Relaxed structures: MgGeAs2

In MgGeAs2, one Mg atom in 10 was replaced by Nb or Ru. All runs used one cell of 40 atoms, in which the atoms and the lattice relaxed.

MgGeAs2 (I-42d), relaxed in r2SCAN+D3(BJ):
{"group": "I-42d", "cell": {"a": 5.935, "c": 11.026}, "sites": [["As", "8d", 0.2252, 0.25, 0.625], ["Ge", "4b", 0, 0, 0.5], ["Mg", "4a", 0, 0, 0]]}

Nb substituting for Mg in MgGeAs2 (I-42d), 1 in 10, spin-polarized, relaxed in r2SCAN:
{"group": "I-4", "cell": {"a": 13.28, "c": 11.214}, "sites": [["As", "8g", 0.0404, 0.6438, 0.6241], ["As", "8g", 0.0429, 0.1535, 0.3771], ["As", "8g", 0.0545, 0.1418, 0.8783], ["As", "8g", 0.0615, 0.6547, 0.1261], ["As", "8g", 0.2409, 0.2457, 0.6281], ["Ge", "2a", 0, 0, 0], ["Ge", "2d", 0, 0.5, 0.75], ["Ge", "8g", 0.1004, 0.2991, 0.5017], ["Ge", "8g", 0.1018, 0.8016, 0.2474], ["Mg", "2c", 0, 0.5, 0.25], ["Mg", "8g", 0.097, 0.7991, 0.7487], ["Mg", "8g", 0.0997, 0.3013, 0.0033], ["Nb", "2b", 0, 0, 0.5]]}

Nb substituting for Mg in MgGeAs2 (I-42d), 1 in 10, spin-polarized, relaxed in PBEsol:
{"group": "I-4", "cell": {"a": 13.267, "c": 11.201}, "sites": [["As", "8g", 0.0406, 0.6438, 0.6241], ["As", "8g", 0.0416, 0.1524, 0.3791], ["As", "8g", 0.0542, 0.1424, 0.8791], ["As", "8g", 0.0623, 0.6541, 0.1261], ["As", "8g", 0.2416, 0.2461, 0.6293], ["Ge", "2a", 0, 0, 0], ["Ge", "2d", 0, 0.5, 0.75], ["Ge", "8g", 0.1007, 0.2985, 0.5029], ["Ge", "8g", 0.1021, 0.8018, 0.2467], ["Mg", "2c", 0, 0.5, 0.25], ["Mg", "8g", 0.0963, 0.8, 0.7472], ["Mg", "8g", 0.0994, 0.3018, 0.0042], ["Nb", "2b", 0, 0, 0.5]]}

Nb substituting for Mg in MgGeAs2 (I-42d), 1 in 10, spin-polarized, relaxed in HSE06:
{"group": "I-4", "cell": {"a": 13.293, "c": 11.196}, "sites": [["As", "8g", 0.04, 0.6438, 0.624], ["As", "8g", 0.0428, 0.1543, 0.3771], ["As", "8g", 0.0547, 0.1413, 0.8779], ["As", "8g", 0.0616, 0.6549, 0.126], ["As", "8g", 0.2404, 0.2457, 0.6276], ["Ge", "2a", 0, 0, 0], ["Ge", "2d", 0, 0.5, 0.75], ["Ge", "8g", 0.1003, 0.2991, 0.5011], ["Ge", "8g", 0.1016, 0.8015, 0.248], ["Mg", "2c", 0, 0.5, 0.25], ["Mg", "8g", 0.0973, 0.7992, 0.7486], ["Mg", "8g", 0.0998, 0.301, 0.0029], ["Nb", "2b", 0, 0, 0.5]]}

Ru substituting for Mg in MgGeAs2 (I-42d), 1 in 10, relaxed in r2SCAN:
{"group": "I-4", "cell": {"a": 13.252, "c": 11.154}, "sites": [["As", "8g", 0.0394, 0.6442, 0.6236], ["As", "8g", 0.0423, 0.1474, 0.3898], ["As", "8g", 0.0544, 0.1413, 0.8767], ["As", "8g", 0.0618, 0.6555, 0.128], ["As", "8g", 0.2427, 0.246, 0.6299], ["Ge", "2a", 0, 0, 0], ["Ge", "2d", 0, 0.5, 0.75], ["Ge", "8g", 0.0992, 0.803, 0.2515], ["Ge", "8g", 0.1028, 0.2991, 0.5032], ["Mg", "2c", 0, 0.5, 0.25], ["Mg", "8g", 0.0958, 0.8015, 0.7447], ["Mg", "8g", 0.0989, 0.3013, 0.0026], ["Ru", "2b", 0, 0, 0.5]]}

Ru substituting for Mg in MgGeAs2 (I-42d), 1 in 10, relaxed in PBEsol:
{"group": "I-4", "cell": {"a": 13.246, "c": 11.13}, "sites": [["As", "8g", 0.0395, 0.6443, 0.6233], ["As", "8g", 0.0418, 0.1462, 0.3905], ["As", "8g", 0.0542, 0.1418, 0.8775], ["As", "8g", 0.0626, 0.6552, 0.1283], ["As", "8g", 0.2429, 0.2456, 0.6306], ["Ge", "2a", 0, 0, 0], ["Ge", "2d", 0, 0.5, 0.75], ["Ge", "8g", 0.0988, 0.8035, 0.251], ["Ge", "8g", 0.1031, 0.2985, 0.5033], ["Mg", "2c", 0, 0.5, 0.25], ["Mg", "8g", 0.0956, 0.8016, 0.7444], ["Mg", "8g", 0.0986, 0.3019, 0.0034], ["Ru", "2b", 0, 0, 0.5]]}

Ru substituting for Mg in MgGeAs2 (I-42d), 1 in 10, relaxed in r2SCAN+D3(BJ):
{"group": "I-4", "cell": {"a": 13.193, "c": 11.068}, "sites": [["As", "8g", 0.0396, 0.6442, 0.6235], ["As", "8g", 0.0425, 0.148, 0.3898], ["As", "8g", 0.0544, 0.1413, 0.8765], ["As", "8g", 0.0613, 0.6555, 0.1281], ["As", "8g", 0.2429, 0.2463, 0.63], ["Ge", "2a", 0, 0, 0], ["Ge", "2d", 0, 0.5, 0.75], ["Ge", "8g", 0.0991, 0.8028, 0.2517], ["Ge", "8g", 0.1029, 0.2995, 0.503], ["Mg", "2c", 0, 0.5, 0.25], ["Mg", "8g", 0.0959, 0.8017, 0.7443], ["Mg", "8g", 0.099, 0.3011, 0.0024], ["Ru", "2b", 0, 0, 0.5]]}

Ru substituting for Mg in MgGeAs2 (I-42d), 1 in 10, relaxed in HSE06:
{"group": "I-4", "cell": {"a": 13.273, "c": 11.119}, "sites": [["As", "8g", 0.039, 0.644, 0.6233], ["As", "8g", 0.0417, 0.1479, 0.3908], ["As", "8g", 0.0547, 0.1408, 0.8763], ["As", "8g", 0.0617, 0.656, 0.1285], ["As", "8g", 0.2424, 0.2464, 0.6298], ["Ge", "2a", 0, 0, 0], ["Ge", "2d", 0, 0.5, 0.75], ["Ge", "8g", 0.0993, 0.8031, 0.2525], ["Ge", "8g", 0.103, 0.2993, 0.5026], ["Mg", "2c", 0, 0.5, 0.25], ["Mg", "8g", 0.0955, 0.802, 0.7436], ["Mg", "8g", 0.099, 0.3011, 0.0024], ["Ru", "2b", 0, 0, 0.5]]}
